Relaxed structures: KAcCl4

In KAcCl4, a fraction x of the K atoms was replaced by Cs. Every composition used one cell of 24 atoms with 4 of these sites, and the atoms and the lattice relaxed.

CsK3Ac4Cl16 (R-3m), relaxed in PBEsol (VASP):
{"group": "R-3m", "cell": {"a": 10.206, "c": 24.775}, "sites": [["Ac", "3b", 0, 0, 0.5], ["Ac", "9e", 0, 0.5, 0], ["Cl", "6c", 0, 0, 0.134], ["Cl", "6c", 0, 0, 0.3753], ["Cl", "18h", 0.0292, 0.5146, 0.1182], ["Cl", "18h", 0.035, 0.5175, 0.3696], ["Cs", "3a", 0, 0, 0], ["K", "9d", 0, 0.5, 0.5]]}

CsK3Ac4Cl16 (R-3m), relaxed in r2SCAN (VASP):
{"group": "R-3m", "cell": {"a": 10.334, "c": 25.044}, "sites": [["Ac", "3b", 0, 0, 0.5], ["Ac", "9e", 0, 0.5, 0], ["Cl", "6c", 0, 0, 0.1345], ["Cl", "6c", 0, 0, 0.3753], ["Cl", "18h", 0.0292, 0.5146, 0.1182], ["Cl", "18h", 0.0356, 0.5178, 0.3699], ["Cs", "3a", 0, 0, 0], ["K", "9d", 0, 0.5, 0.5]]}

CsKAc2Cl8 (Imma), relaxed in PBEsol (VASP):
{"group": "Imma", "cell": {"a": 10.181, "b": 10.298, "c": 14.549}, "sites": [["Ac", "4a", 0, 0, 0], ["Ac", "4c", 0.25, 0.25, 0.25], ["Cl", "4e", 0, 0.25, 0.1259], ["Cl", "4e", 0, 0.25, 0.3513], ["Cl", "4e", 0, 0.25, 0.6067], ["Cl", "4e", 0, 0.25, 0.902], ["Cl", "16j", 0.229, 0.0275, 0.1224], ["Cs", "4d", 0.25, 0.25, 0.75], ["K", "4b", 0, 0, 0.5]]}

CsKAc2Cl8 (Imma), relaxed in r2SCAN (VASP):
{"group": "Imma", "cell": {"a": 10.29, "b": 10.44, "c": 14.744}, "sites": [["Ac", "4a", 0, 0, 0], ["Ac", "4d", 0.25, 0.25, 0.75], ["Cl", "4e", 0, 0.25, 0.0972], ["Cl", "4e", 0, 0.25, 0.3945], ["Cl", "4e", 0, 0.25, 0.6488], ["Cl", "4e", 0, 0.25, 0.8738], ["Cl", "16j", 0.2293, 0.028, 0.8778], ["Cs", "4c", 0.25, 0.25, 0.25], ["K", "4b", 0, 0, 0.5]]}

Cs3KAc4Cl16 (R-3m), relaxed in PBEsol (VASP):
{"group": "R-3m", "cell": {"a": 10.302, "c": 25.462}, "sites": [["Ac", "3b", 0, 0, 0.5], ["Ac", "9e", 0, 0.5, 0], ["Cl", "6c", 0, 0, 0.1157], ["Cl", "6c", 0, 0, 0.3743], ["Cl", "18h", 0.0313, 0.5157, 0.3648], ["Cl", "18h", 0.0368, 0.5184, 0.1155], ["Cs", "9d", 0, 0.5, 0.5], ["K", "3a", 0, 0, 0]]}

Cs3KAc4Cl16 (R-3m), relaxed in r2SCAN (VASP):
{"group": "R-3m", "cell": {"a": 10.429, "c": 25.859}, "sites": [["Ac", "3a", 0, 0, 0], ["Ac", "9d", 0, 0.5, 0.5], ["Cl", "6c", 0, 0, 0.1261], ["Cl", "6c", 0, 0, 0.385], ["Cl", "18h", 0.031, 0.5155, 0.8646], ["Cl", "18h", 0.0378, 0.5189, 0.6152], ["Cs", "9e", 0, 0.5, 0], ["K", "3b", 0, 0, 0.5]]}

CsAcCl4 (Fd-3m), relaxed in PBEsol (VASP):
{"group": "Fd-3m", "origin": 2, "cell": {"a": 14.723}, "sites": [["Ac", "16d", 0, 0, 0.5], ["Cl", "8a", 0.125, 0.125, 0.125], ["Cl", "8b", 0.125, 0.125, 0.625], ["Cl", "48f", 0.0961, 0.375, 0.875], ["Cs", "16c", 0, 0, 0]]}

CsAcCl4 (Fd-3m), relaxed in r2SCAN (VASP):
{"group": "Fd-3m", "origin": 2, "cell": {"a": 14.929}, "sites": [["Ac", "16d", 0, 0, 0.5], ["Cl", "8a", 0.125, 0.125, 0.125], ["Cl", "8b", 0.125, 0.125, 0.625], ["Cl", "48f", 0.0955, 0.375, 0.875], ["Cs", "16c", 0, 0, 0]]}
